Relaxed structures: In

In pure In, a fraction x of the In atoms was replaced by Ag. Every composition used one cell of 4 atoms, and the atoms and the lattice relaxed.

In3Ag (I4/mmm), unstable to distortion according to a learned potential, relaxed in PBE (VASP):
{"group": "I4/mmm", "cell": {"a": 4.593, "c": 9.284}, "sites": [["Ag", "2a", 0, 0, 0], ["In", "2b", 0, 0, 0.5], ["In", "4d", 0, 0.5, 0.25]]}

InAg (P4/mmm), relaxed in PBE (VASP):
{"group": "P4/mmm", "cell": {"a": 3.124, "c": 4.363}, "sites": [["Ag", "1a", 0, 0, 0], ["In", "1d", 0.5, 0.5, 0.5]]}

InAg3 (I4/mmm), relaxed in PBE (VASP):
{"group": "I4/mmm", "cell": {"a": 4.213, "c": 8.56}, "sites": [["Ag", "2b", 0, 0, 0.5], ["Ag", "4d", 0, 0.5, 0.25], ["In", "2a", 0, 0, 0]]}
